Computed properties of PdIr3Ge2Si2 (Pm)

This crystal was derived from PdNi3Ge2Si2 (Pm; itself made from NiSi by substitution) by replacing Ni by Ir.

How was it computed?
Structure relaxed by PBE in the program VASP. Relaxed separately: the machine-learned potential SevenNet-l3i5, r2SCAN (our DFT code) and PBEsol (our DFT code).

Computing times, on virtual CPUs of a shared Intel Xeon (Granite Rapids) server
Method | k-points | One run
PBE (VASP) | 7×11×7 | not given
PBEsol (our DFT code) | 7×11×7 | 2.9 min on 1 CPU
r2SCAN (our DFT code) | 7×11×7 | 1.9 min on 2 CPUs
SevenNet-l3i5 | n/a | under 1 s on 1 CPU
One run is the wall time to compute the 8-atom cell from scratch, at fixed geometry with those k-points, plus any analysis of its bands, orbitals and charges, which differs between methods.

The density of states is a broadened average over interpolated bands, and can be 20% or more from the value at the Fermi level itself.

Where are the atoms?
The crystal is monoclinic (Pm). Its primitive cell in extended XYZ format, in Å:
8
Lattice="5.571 0 0.0263 0 3.5074 0 0.0278 0 6.309" pbc="T T T"
Si 4.479 1.754 3.624
Si 1.094 0 2.656
Ir 2.832 0 4.355
Ir 2.765 1.754 1.941
Ir 5.573 1.754 1.436
Ge 1.803 1.754 5.864
Ge 3.82 0 0.49
Pd 0.031 0 4.977

What is known of its stability?
At 0 K, SevenNet-l3i5 finds no imaginary vibration in a supercell of 16 atoms.

What does the calculation predict?
Property | Method and value
Formation energy (eV/atom) | PBE gives −0.524, SevenNet-l3i5 gives −0.530, r2SCAN gives −0.550, PBEsol gives −0.569
Volume per atom (Å³) | PBE gives 15.41, SevenNet-l3i5 gives 15.24, r2SCAN gives 15.05, PBEsol gives 14.86
Bulk modulus (GPa) | SevenNet-l3i5 gives 153
Density of states at E_F (states/eV per atom) | PBE gives 0.28, r2SCAN gives 0.25, PBEsol gives 0.26

It has no band gap in PBE.